Relaxed structures: MgCd5S2Te4

In MgCd5S2Te4, one Te atom in 12 (site 3 of 4) was replaced by P or Sb. All runs used one cell of 36 atoms, in which the atoms and the lattice relaxed.

P substituting for Te (site 3 of 4) in MgCd5S2Te4 (P3m1), 1 in 12, spin-polarized, relaxed in r2SCAN:
{"group": "P31m", "cell": {"a": 7.659, "c": 21.859}, "sites": [["Cd", "1a", 0, 0, 0.1709], ["Cd", "1a", 0, 0, 0.4998], ["Cd", "1a", 0, 0, 0.8443], ["Cd", "2b", "1/3", "2/3", 0.1725], ["Cd", "2b", "1/3", "2/3", 0.4895], ["Cd", "2b", "1/3", "2/3", 0.8413], ["Cd", "3c", 0, 0.6654, 0.9889], ["Cd", "3c", 0, 0.6999, 0.6592], ["Mg", "3c", 0, 0.6685, 0.3485], ["P", "1a", 0, 0, 0.6154], ["S", "1a", 0, 0, 0.9605], ["S", "2b", "1/3", "2/3", 0.9582], ["S", "3c", 0, 0.6678, 0.4591], ["Te", "1a", 0, 0, 0.2988], ["Te", "2b", "1/3", "2/3", 0.3004], ["Te", "2b", "1/3", "2/3", 0.6193], ["Te", "3c", 0, 0.6655, 0.1194], ["Te", "3c", 0, 0.6691, 0.7908]]}

P substituting for Te (site 3 of 4) in MgCd5S2Te4 (P3m1), 1 in 12, spin-polarized, relaxed in PBEsol:
{"group": "P31m", "cell": {"a": 7.582, "c": 21.687}, "sites": [["Cd", "1a", 0, 0, 0.1556], ["Cd", "1a", 0, 0, 0.4997], ["Cd", "1a", 0, 0, 0.83], ["Cd", "2b", "1/3", "2/3", 0.1588], ["Cd", "2b", "1/3", "2/3", 0.5096], ["Cd", "2b", "1/3", "2/3", 0.8281], ["Cd", "3c", 0, 0.3006, 0.3405], ["Cd", "3c", 0, 0.3347, 0.0116], ["Mg", "3c", 0, 0.3314, 0.651], ["P", "1a", 0, 0, 0.3841], ["S", "1a", 0, 0, 0.0396], ["S", "2b", "1/3", "2/3", 0.0421], ["S", "3c", 0, 0.3321, 0.5396], ["Te", "1a", 0, 0, 0.7024], ["Te", "2b", "1/3", "2/3", 0.38], ["Te", "2b", "1/3", "2/3", 0.7007], ["Te", "3c", 0, 0.3308, 0.2094], ["Te", "3c", 0, 0.3347, 0.8813]]}

Sb substituting for Te (site 3 of 4) in MgCd5S2Te4 (P3m1), 1 in 12, spin-polarized, relaxed in r2SCAN:
{"group": "P31m", "cell": {"a": 7.706, "c": 21.986}, "sites": [["Cd", "1a", 0, 0, 0.1553], ["Cd", "1a", 0, 0, 0.5121], ["Cd", "1a", 0, 0, 0.8289], ["Cd", "2b", "1/3", "2/3", 0.154], ["Cd", "2b", "1/3", "2/3", 0.5145], ["Cd", "2b", "1/3", "2/3", 0.8304], ["Cd", "3c", 0, 0.325, 0.3334], ["Cd", "3c", 0, 0.3326, 0.0087], ["Mg", "3c", 0, 0.3348, 0.6554], ["S", "1a", 0, 0, 0.0397], ["S", "2b", "1/3", "2/3", 0.0388], ["S", "3c", 0, 0.3368, 0.5447], ["Sb", "1a", 0, 0, 0.3858], ["Te", "1a", 0, 0, 0.7008], ["Te", "2b", "1/3", "2/3", 0.3834], ["Te", "2b", "1/3", "2/3", 0.7022], ["Te", "3c", 0, 0.3324, 0.8798], ["Te", "3c", 0, 0.3347, 0.2049]]}

Sb substituting for Te (site 3 of 4) in MgCd5S2Te4 (P3m1), 1 in 12, spin-polarized, relaxed in PBEsol:
{"group": "P31m", "cell": {"a": 7.629, "c": 21.81}, "sites": [["Cd", "1a", 0, 0, 0.1708], ["Cd", "1a", 0, 0, 0.4886], ["Cd", "1a", 0, 0, 0.8444], ["Cd", "2b", "1/3", "2/3", 0.169], ["Cd", "2b", "1/3", "2/3", 0.4864], ["Cd", "2b", "1/3", "2/3", 0.846], ["Cd", "3c", 0, 0.6675, 0.9907], ["Cd", "3c", 0, 0.6745, 0.6668], ["Mg", "3c", 0, 0.665, 0.3451], ["S", "1a", 0, 0, 0.96], ["S", "2b", "1/3", "2/3", 0.9612], ["S", "3c", 0, 0.6634, 0.4565], ["Sb", "1a", 0, 0, 0.6148], ["Te", "1a", 0, 0, 0.2983], ["Te", "2b", "1/3", "2/3", 0.2966], ["Te", "2b", "1/3", "2/3", 0.617], ["Te", "3c", 0, 0.6651, 0.7949], ["Te", "3c", 0, 0.6678, 0.1195]]}
